Relaxed structures: InGaSe2

In InGaSe2, every Se atom was replaced by S or Te. Each began in the structure of InGaSe2, and the atoms and the lattice relaxed within its symmetry.

InGaS2 (P-6m2), relaxed in PBE+D3(BJ) (VASP):
{"group": "P-6m2", "cell": {"a": 3.729, "c": 15.777}, "sites": [["Ga", "2g", 0, 0, 0.0777], ["In", "2i", "2/3", "1/3", 0.4117], ["S", "2g", 0, 0, 0.3311], ["S", "2h", "1/3", "2/3", 0.1424]]}

InGaTe2 (P-6m2), relaxed in PBE+D3(BJ) (VASP):
{"group": "P-6m2", "cell": {"a": 4.198, "c": 17.03}, "sites": [["Ga", "2g", 0, 0, 0.0719], ["In", "2i", "2/3", "1/3", 0.4184], ["Te", "2g", 0, 0, 0.3323], ["Te", "2h", "1/3", "2/3", 0.1438]]}
